PdCuNiSn (F-43m)

This crystal was derived from AgCuNiSn (F-43m; itself made from Ni3Sn by substitution) by replacing Ag by Pd.

Method
VASP relaxed the cell in PBEsol, with PBE PAW potentials (Ni, Cu, Pd, Sn_d), a 500 eV cutoff, Gaussian smearing of 0.1 eV. A copy was also relaxed with the machine-learned potential PET-OMat-S.

Computing times, on virtual CPUs of a shared server
Method | k-points | One run
PBEsol (VASP) | 10×10×10 | 42 s on 1 CPU
PET-OMat-S | n/a | under 1 s on 1 CPU
One run is the wall time to compute the 4-atom cell from scratch, at fixed geometry with those k-points, plus any analysis of its bands, orbitals and charges, which differs between methods.

A machine-learned potential finds that this structure, once disturbed, distorts and gains at least 74 meV per atom. The density of states is a broadened average over interpolated bands, and can be 20% or more from the value at the Fermi level itself. The properties listed below are for a state with no moment on Ni. The Fermi velocity is from interpolated bands, which at times puts it 10 to 20% too low.

Properties
Property | Method and value
Formation energy (eV/atom) | PBEsol gives −0.167, PET-OMat-S gives −0.143
Volume per atom (Å³) | PBEsol gives 14.17, PET-OMat-S gives 14.76
Density of states at E_F (states/eV per atom) | PBEsol gives 0.49
Mean Fermi velocity (10⁵ m/s) | PBEsol gives 7.1

It has no band gap in PBEsol.

Stability
At 0 K, PET-OMat-S finds it unstable against strain.

Structure
The crystal is cubic (F-43m). Its primitive cell in extended XYZ format, in Å:
4
Lattice="0 3.0488 3.0488 3.0488 0 3.0488 3.0488 3.0488 0" pbc="T T T"
Ni 3.049 3.049 3.049
Cu 4.573 4.573 4.573
Pd 1.524 1.524 1.524
Sn 0 0 0